Relaxed structures: RuRh2Co3

In RuRh2Co3, every Rh atom was replaced by Ni, Cu, Ag or Ir. Each began in the structure of RuRh2Co3, and the atoms and the lattice relaxed within its symmetry.

RuNi2Co3 (P3m1), spin-polarized, relaxed in PBE (VASP):
{"group": "P3m1", "cell": {"a": 2.562, "c": 12.135}, "sites": [["Co", "1a", 0, 0, 0.92], ["Co", "1c", "2/3", "1/3", 0.0816], ["Co", "1c", "2/3", "1/3", 0.756], ["Ni", "1a", 0, 0, 0.2446], ["Ni", "1c", "2/3", "1/3", 0.412], ["Ru", "1a", 0, 0, 0.5857]]}

RuNi2Co3 (P3m1), held on the lattice of RuRh2Co3, spin-polarized, relaxed in PBE (VASP):
{"group": "P3m1", "cell": {"a": 2.65, "c": 12.453}, "sites": [["Co", "1a", 0, 0, 0.9199], ["Co", "1c", "2/3", "1/3", 0.0809], ["Co", "1c", "2/3", "1/3", 0.754], ["Ni", "1a", 0, 0, 0.2445], ["Ni", "1c", "2/3", "1/3", 0.4148], ["Ru", "1a", 0, 0, 0.586]]}
